Relaxed structures: SnO2

The amount of N in strained SnO2 was varied, by putting it in place of one O atom in cells of 24, 12 and 6 atoms. In each cell the atoms and the lattice normal to the strained plane relaxed.

N substituting for O in SnO2 (P42/mnm), under +3% of biaxial strain in the (001) plane, 6.25% N, spin-polarized, relaxed in LDA (Quantum ESPRESSO):
{"group": "Imm2", "cell": {"a": 6.89, "b": 12.584, "c": 6.89}, "sites": [["N", "2a", 0, 0, 0.3031], ["O", "2a", 0, 0, 0.6959], ["O", "2b", 0, 0.5, 0.307], ["O", "2b", 0, 0.5, 0.6941], ["O", "4d", 0, 0.2504, 0.6943], ["O", "4d", 0, 0.2515, 0.3066], ["O", "8e", 0.193, 0.3753, 0.0003], ["O", "8e", 0.1944, 0.1259, 0.9984], ["Sn", "2a", 0, 0, 0.9945], ["Sn", "2b", 0, 0.5, 0.0016], ["Sn", "4d", 0, 0.1265, 0.5018], ["Sn", "4d", 0, 0.25, 0.0015], ["Sn", "4d", 0, 0.3752, 0.5]]}

N substituting for O in SnO2 (P42/mnm), under +3% of biaxial strain in the (001) plane, 12.5% N, spin-polarized, relaxed in LDA (Quantum ESPRESSO):
12
Lattice="-4.8721 0 -3.1599 4.8721 0 -3.1599 0 -4.8721 3.1599" pbc="T T T"
O 0.937 -0.952 -4.727
O -1.485 -1.485 -3.16
O -0.952 -3.935 -1.567
Sn -2.426 -2.426 -1.59
Sn 2.446 -2.426 -1.57
O 0.937 -0.952 -1.593
Sn 0.023 -4.849 0
N -3.397 -3.397 0
O 1.503 -3.369 0
O -1.48 -1.48 0
Sn -0.027 -0.027 0
O -0.952 -3.935 1.567

N substituting for O in SnO2 (P42/mnm), under +3% of biaxial strain in the (001) plane, 25% N, spin-polarized, relaxed in LDA (Quantum ESPRESSO):
6
Lattice="0 0 3.1913 4.8721 0 0 0 4.8721 0" pbc="T T T"
N 1.488 1.488 0
O 3.402 3.402 0
Sn 4.865 4.865 0
O 3.91 0.931 1.596
Sn 2.456 2.456 1.596
O 0.931 3.91 1.596
